Relaxed structures: ScZr3Pd12

One point defect at a time was put into ScZr3Pd12: Zr vacancy (site 2 of 2); Zr-on-Pd antisite (site 1 of 5). The perfect cell has 32 atoms. Its lattice was held, and the atoms relaxed.

ScZr3Pd12 (P4/mmm), relaxed in r2SCAN:
{"group": "P4/mmm", "cell": {"a": 3.986, "c": 16.0}, "sites": [["Pd", "1c", 0.5, 0.5, 0], ["Pd", "1d", 0.5, 0.5, 0.5], ["Pd", "2h", 0.5, 0.5, 0.2508], ["Pd", "4i", 0, 0.5, 0.1255], ["Pd", "4i", 0, 0.5, 0.3752], ["Sc", "1a", 0, 0, 0], ["Zr", "1b", 0, 0, 0.5], ["Zr", "2g", 0, 0, 0.2464]]}

ScZr3Pd12 (P4/mmm), relaxed in PBEsol:
{"group": "P4/mmm", "cell": {"a": 3.957, "c": 15.873}, "sites": [["Pd", "1c", 0.5, 0.5, 0], ["Pd", "1d", 0.5, 0.5, 0.5], ["Pd", "2h", 0.5, 0.5, 0.2507], ["Pd", "4i", 0, 0.5, 0.1254], ["Pd", "4i", 0, 0.5, 0.3752], ["Sc", "1a", 0, 0, 0], ["Zr", "1b", 0, 0, 0.5], ["Zr", "2g", 0, 0, 0.2466]]}

A neutral Zr vacancy (site 2 of 2) in ScZr3Pd12 (P4/mmm), 32-atom cell, relaxed in r2SCAN:
{"group": "I4mm", "cell": {"a": 5.637, "c": 31.999}, "sites": [["Pd", "4b", 0, 0.5, 0.0005], ["Pd", "4b", 0, 0.5, 0.1252], ["Pd", "4b", 0, 0.5, 0.2497], ["Pd", "4b", 0, 0.5, 0.3747], ["Pd", "8c", 0.247, 0.247, 0.064], ["Pd", "8c", 0.2474, 0.2474, 0.1865], ["Pd", "8c", 0.2494, 0.2494, 0.8121], ["Pd", "8c", 0.2495, 0.2495, 0.4375], ["Sc", "2a", 0, 0, 0.001], ["Sc", "2a", 0, 0, 0.5055], ["Zr", "2a", 0, 0, 0.2489], ["Zr", "2a", 0, 0, 0.3758], ["Zr", "2a", 0, 0, 0.6235], ["Zr", "2a", 0, 0, 0.7445], ["Zr", "2a", 0, 0, 0.877]]}

A neutral Zr vacancy (site 2 of 2) in ScZr3Pd12 (P4/mmm), 32-atom cell, relaxed in PBEsol:
{"group": "I4mm", "cell": {"a": 5.597, "c": 31.747}, "sites": [["Pd", "4b", 0, 0.5, 0.0007], ["Pd", "4b", 0, 0.5, 0.1251], ["Pd", "4b", 0, 0.5, 0.2495], ["Pd", "4b", 0, 0.5, 0.3747], ["Pd", "8c", 0.247, 0.247, 0.0641], ["Pd", "8c", 0.2475, 0.2475, 0.1863], ["Pd", "8c", 0.2495, 0.2495, 0.812], ["Pd", "8c", 0.2496, 0.2496, 0.4377], ["Sc", "2a", 0, 0, 0.0011], ["Sc", "2a", 0, 0, 0.5051], ["Zr", "2a", 0, 0, 0.2488], ["Zr", "2a", 0, 0, 0.3758], ["Zr", "2a", 0, 0, 0.6237], ["Zr", "2a", 0, 0, 0.7449], ["Zr", "2a", 0, 0, 0.8768]]}

A neutral Zr-on-Pd antisite (site 1 of 5) in ScZr3Pd12 (P4/mmm), 32-atom cell, relaxed in r2SCAN:
{"group": "I4/mmm", "cell": {"a": 5.637, "c": 31.999}, "sites": [["Pd", "2b", 0, 0, 0.5], ["Pd", "4e", 0, 0, 0.1253], ["Pd", "4e", 0, 0, 0.2502], ["Pd", "4e", 0, 0, 0.3727], ["Pd", "16m", 0.2454, 0.2454, 0.4372], ["Pd", "16m", 0.2491, 0.2491, 0.188], ["Sc", "4c", 0, 0.5, 0], ["Zr", "2a", 0, 0, 0], ["Zr", "4d", 0, 0.5, 0.25], ["Zr", "8g", 0, 0.5, 0.1241]]}

A neutral Zr-on-Pd antisite (site 1 of 5) in ScZr3Pd12 (P4/mmm), 32-atom cell, relaxed in PBEsol:
{"group": "I4/mmm", "cell": {"a": 5.597, "c": 31.747}, "sites": [["Pd", "2b", 0, 0, 0.5], ["Pd", "4e", 0, 0, 0.1253], ["Pd", "4e", 0, 0, 0.2502], ["Pd", "4e", 0, 0, 0.3729], ["Pd", "16m", 0.2455, 0.2455, 0.4371], ["Pd", "16m", 0.2492, 0.2492, 0.188], ["Sc", "4c", 0, 0.5, 0], ["Zr", "2a", 0, 0, 0], ["Zr", "4d", 0, 0.5, 0.25], ["Zr", "8g", 0, 0.5, 0.1242]]}
